Relaxed structures: P4SO7

In P4SO7, every P atom was replaced by N or As. Each began in the structure of P4SO7, and the atoms and the lattice relaxed within its symmetry.

P4SO7 (P-1), relaxed in HSE06+D3 (VASP):
{"group": "P-1", "cell": {"a": 6.859, "b": 7.155, "c": 8.106, "alpha": 92.79, "beta": 104.01, "gamma": 94.31}, "sites": [["O", "2i", 0.0036, 0.7134, 0.5677], ["O", "2i", 0.0246, 0.0453, 0.2071], ["O", "2i", 0.0262, 0.6236, 0.8652], ["O", "2i", 0.2554, 0.2188, 0.904], ["O", "2i", 0.2797, 0.9648, 0.6783], ["O", "2i", 0.3017, 0.8789, 0.9748], ["O", "2i", 0.3322, 0.636, 0.7512], ["P", "2i", 0.1186, 0.2647, 0.2789], ["P", "2i", 0.2071, 0.0235, 0.8448], ["P", "2i", 0.2413, 0.7517, 0.5923], ["P", "2i", 0.2709, 0.6453, 0.9371], ["S", "2i", 0.3413, 0.7134, 0.3998]]}

P4SO7 (P-1), relaxed in rev-vdW-DF2 (VASP):
{"group": "P-1", "cell": {"a": 6.685, "b": 7.094, "c": 7.934, "alpha": 93.08, "beta": 104.46, "gamma": 94.57}, "sites": [["O", "2i", 0.0075, 0.2903, 0.4437], ["O", "2i", 0.0171, 0.6206, 0.8665], ["O", "2i", 0.0339, 0.0399, 0.2092], ["O", "2i", 0.2605, 0.2289, 0.9072], ["O", "2i", 0.2831, 0.9677, 0.6737], ["O", "2i", 0.3057, 0.8833, 0.982], ["O", "2i", 0.336, 0.6312, 0.75], ["P", "2i", 0.1344, 0.2668, 0.2835], ["P", "2i", 0.2077, 0.0286, 0.8459], ["P", "2i", 0.2404, 0.7483, 0.5854], ["P", "2i", 0.2723, 0.6428, 0.9432], ["S", "2i", 0.3469, 0.7073, 0.3885]]}

P4SO7 (P-1), relaxed in r2SCAN+D3(BJ) (VASP):
{"group": "P-1", "cell": {"a": 6.621, "b": 7.057, "c": 7.897, "alpha": 92.6, "beta": 104.2, "gamma": 94.02}, "sites": [["O", "2i", 0.0065, 0.2897, 0.4381], ["O", "2i", 0.0207, 0.6206, 0.8699], ["O", "2i", 0.0332, 0.0425, 0.2063], ["O", "2i", 0.2571, 0.2245, 0.905], ["O", "2i", 0.2811, 0.9648, 0.6741], ["O", "2i", 0.307, 0.8796, 0.9807], ["O", "2i", 0.3369, 0.6304, 0.7515], ["P", "2i", 0.1317, 0.2661, 0.2783], ["P", "2i", 0.2073, 0.0257, 0.8458], ["P", "2i", 0.2405, 0.7476, 0.5875], ["P", "2i", 0.2751, 0.6414, 0.9437], ["S", "2i", 0.3439, 0.7074, 0.3896]]}

As4SO7 (P-1), relaxed in HSE06+D3 (VASP):
{"group": "P-1", "cell": {"a": 7.026, "b": 7.287, "c": 8.622, "alpha": 93.44, "beta": 105.46, "gamma": 98.26}, "sites": [["As", "2i", 0.1549, 0.2848, 0.2833], ["As", "2i", 0.2134, 0.0345, 0.8655], ["As", "2i", 0.2359, 0.7516, 0.5966], ["As", "2i", 0.2656, 0.6257, 0.9471], ["O", "2i", 0.0014, 0.5996, 0.8615], ["O", "2i", 0.0229, 0.2951, 0.4391], ["O", "2i", 0.0414, 0.044, 0.1981], ["O", "2i", 0.2807, 0.2515, 0.9382], ["O", "2i", 0.2902, 0.9832, 0.6923], ["O", "2i", 0.3092, 0.8799, 0.9961], ["O", "2i", 0.3307, 0.6262, 0.7564], ["S", "2i", 0.349, 0.7255, 0.4068]]}

As4SO7 (P-1), relaxed in rev-vdW-DF2 (VASP):
{"group": "P-1", "cell": {"a": 6.931, "b": 7.198, "c": 8.083, "alpha": 94.38, "beta": 104.97, "gamma": 95.07}, "sites": [["As", "2i", 0.1581, 0.2391, 0.2974], ["As", "2i", 0.2317, 0.0606, 0.8418], ["As", "2i", 0.2373, 0.7368, 0.5684], ["As", "2i", 0.2636, 0.6453, 0.959], ["O", "2i", 0.0071, 0.3568, 0.13], ["O", "2i", 0.0279, 0.2884, 0.4699], ["O", "2i", 0.0308, 0.9915, 0.2263], ["O", "2i", 0.3075, 0.9814, 0.654], ["O", "2i", 0.3142, 0.909, 0.9982], ["O", "2i", 0.3168, 0.2817, 0.9129], ["O", "2i", 0.3341, 0.6219, 0.7511], ["S", "2i", 0.3587, 0.6665, 0.369]]}

As4SO7 (P-1), relaxed in r2SCAN+D3(BJ) (VASP):
{"group": "P-1", "cell": {"a": 6.835, "b": 7.272, "c": 8.226, "alpha": 93.56, "beta": 105.15, "gamma": 97.2}, "sites": [["As", "2i", 0.1628, 0.2768, 0.2841], ["As", "2i", 0.2173, 0.0373, 0.862], ["As", "2i", 0.2357, 0.7427, 0.5852], ["As", "2i", 0.2707, 0.6288, 0.9574], ["O", "2i", 0.0002, 0.6089, 0.8689], ["O", "2i", 0.0302, 0.298, 0.4514], ["O", "2i", 0.0447, 0.0344, 0.2015], ["O", "2i", 0.2864, 0.2559, 0.9349], ["O", "2i", 0.2934, 0.978, 0.6789], ["O", "2i", 0.3171, 0.8847, 0.003], ["O", "2i", 0.3363, 0.6204, 0.7554], ["S", "2i", 0.3556, 0.7066, 0.3879]]}

As4SO7 (P-1), held on the lattice of P4SO7, relaxed in HSE06+D3 (VASP):
{"group": "P-1", "cell": {"a": 6.852, "b": 7.159, "c": 8.112, "alpha": 92.76, "beta": 104.08, "gamma": 94.36}, "sites": [["As", "2i", 0.1543, 0.2505, 0.2938], ["As", "2i", 0.2205, 0.0479, 0.8382], ["As", "2i", 0.2414, 0.7384, 0.5727], ["As", "2i", 0.266, 0.6353, 0.953], ["O", "2i", 0.0001, 0.6299, 0.8669], ["O", "2i", 0.0199, 0.288, 0.4596], ["O", "2i", 0.0367, 0.0111, 0.2232], ["O", "2i", 0.2901, 0.2651, 0.9047], ["O", "2i", 0.299, 0.9759, 0.6561], ["O", "2i", 0.3107, 0.8924, 0.9869], ["O", "2i", 0.3372, 0.6202, 0.7512], ["S", "2i", 0.3578, 0.677, 0.3738]]}

As4SO7 (P-1), held on the lattice of P4SO7, relaxed in rev-vdW-DF2 (VASP):
{"group": "P-1", "cell": {"a": 6.685, "b": 7.094, "c": 7.935, "alpha": 93.08, "beta": 104.46, "gamma": 94.57}, "sites": [["As", "2i", 0.1731, 0.2397, 0.301], ["As", "2i", 0.2278, 0.0603, 0.8341], ["As", "2i", 0.237, 0.7358, 0.5616], ["As", "2i", 0.264, 0.6395, 0.9607], ["O", "2i", 0.015, 0.3599, 0.1299], ["O", "2i", 0.0364, 0.2903, 0.4762], ["O", "2i", 0.0423, 0.99, 0.2358], ["O", "2i", 0.3091, 0.9821, 0.6441], ["O", "2i", 0.3112, 0.9064, 0.996], ["O", "2i", 0.3127, 0.283, 0.9042], ["O", "2i", 0.3407, 0.6216, 0.7499], ["S", "2i", 0.3672, 0.6627, 0.3616]]}

As4SO7 (P-1), held on the lattice of P4SO7, relaxed in r2SCAN+D3(BJ) (VASP):
{"group": "P-1", "cell": {"a": 6.624, "b": 7.059, "c": 7.905, "alpha": 92.66, "beta": 104.32, "gamma": 94.11}, "sites": [["As", "2i", 0.1701, 0.2474, 0.2968], ["As", "2i", 0.2224, 0.0518, 0.8363], ["As", "2i", 0.2384, 0.7353, 0.5653], ["As", "2i", 0.2678, 0.6333, 0.9587], ["O", "2i", 0.0081, 0.3684, 0.1306], ["O", "2i", 0.033, 0.2903, 0.4697], ["O", "2i", 0.045, 0.0034, 0.2289], ["O", "2i", 0.2961, 0.2728, 0.9048], ["O", "2i", 0.3027, 0.9775, 0.6484], ["O", "2i", 0.3137, 0.8958, 0.9924], ["O", "2i", 0.3409, 0.6175, 0.7502], ["S", "2i", 0.3633, 0.6705, 0.3638]]}
